Relaxed structures: CaAg2Ga

In CaAg2Ga, every Ga atom was replaced by Ge or In. Each began in the structure of CaAg2Ga, and the atoms and the lattice relaxed within its symmetry.

CaAg2Ga (R-3m), relaxed in PBEsol (our DFT code):
{"group": "R-3m", "cell": {"a": 4.537, "c": 14.062}, "sites": [["Ag", "6c", 0, 0, 0.211], ["Ca", "3a", 0, 0, 0], ["Ga", "3b", 0, 0, 0.5]]}

CaAg2Ga (R-3m), relaxed in LDA (VASP):
{"group": "R-3m", "cell": {"a": 4.486, "c": 13.687}, "sites": [["Ag", "6c", 0, 0, 0.2129], ["Ca", "3a", 0, 0, 0], ["Ga", "3b", 0, 0, 0.5]]}

CaAg2Ga (R-3m), relaxed in r2SCAN-L (VASP):
{"group": "R-3m", "cell": {"a": 4.611, "c": 14.075}, "sites": [["Ag", "6c", 0, 0, 0.2134], ["Ca", "3a", 0, 0, 0], ["Ga", "3b", 0, 0, 0.5]]}

CaAg2Ga (R-3m), relaxed in r2SCAN+SOC (our DFT code):
{"group": "R-3m", "cell": {"a": 4.553, "c": 14.57}, "sites": [["Ag", "6c", 0, 0, 0.2074], ["Ca", "3a", 0, 0, 0], ["Ga", "3b", 0, 0, 0.5]]}

CaAg2Ga (R-3m), relaxed in HSE06 (our DFT code):
{"group": "R-3m", "cell": {"a": 4.583, "c": 14.812}, "sites": [["Ag", "6c", 0, 0, 0.2069], ["Ca", "3a", 0, 0, 0], ["Ga", "3b", 0, 0, 0.5]]}

CaAg2Ga (R-3m), relaxed in vdW-DF-cx (SIESTA) (doubtful: it relaxed to a cell whose proportions differ from the given one's by over 8%):
{"group": "R-3m", "cell": {"a": 4.592, "c": 13.477}, "sites": [["Ag", "6c", 0, 0, 0.2188], ["Ca", "3a", 0, 0, 0], ["Ga", "3b", 0, 0, 0.5]]}

CaAg2Ge (R-3m), unstable to distortion according to a learned potential, relaxed in PBEsol (our DFT code):
{"group": "R-3m", "cell": {"a": 4.536, "c": 14.146}, "sites": [["Ag", "6c", 0, 0, 0.2124], ["Ca", "3a", 0, 0, 0], ["Ge", "3b", 0, 0, 0.5]]}

CaAg2Ge (R-3m), unstable to distortion according to a learned potential, relaxed in LDA (VASP):
{"group": "R-3m", "cell": {"a": 4.495, "c": 13.676}, "sites": [["Ag", "6c", 0, 0, 0.2152], ["Ca", "3a", 0, 0, 0], ["Ge", "3b", 0, 0, 0.5]]}

CaAg2Ge (R-3m), unstable to distortion according to a learned potential, relaxed in r2SCAN-L (VASP):
{"group": "R-3m", "cell": {"a": 4.617, "c": 14.051}, "sites": [["Ag", "6c", 0, 0, 0.2155], ["Ca", "3a", 0, 0, 0], ["Ge", "3b", 0, 0, 0.5]]}

CaAg2Ge (R-3m), unstable to distortion according to a learned potential, relaxed in r2SCAN+SOC (our DFT code):
{"group": "R-3m", "cell": {"a": 4.575, "c": 14.344}, "sites": [["Ag", "6c", 0, 0, 0.211], ["Ca", "3a", 0, 0, 0], ["Ge", "3b", 0, 0, 0.5]]}

CaAg2Ge (R-3m), unstable to distortion according to a learned potential, relaxed in HSE06 (our DFT code):
{"group": "R-3m", "cell": {"a": 4.583, "c": 14.66}, "sites": [["Ag", "6c", 0, 0, 0.2103], ["Ca", "3a", 0, 0, 0], ["Ge", "3b", 0, 0, 0.5]]}

CaAg2In (Fm-3m), relaxed in vdW-DF-cx (SIESTA):
{"group": "Fm-3m", "cell": {"a": 6.933}, "sites": [["Ag", "8c", 0.25, 0.25, 0.25], ["Ca", "4a", 0, 0, 0], ["In", "4b", 0, 0, 0.5]]}
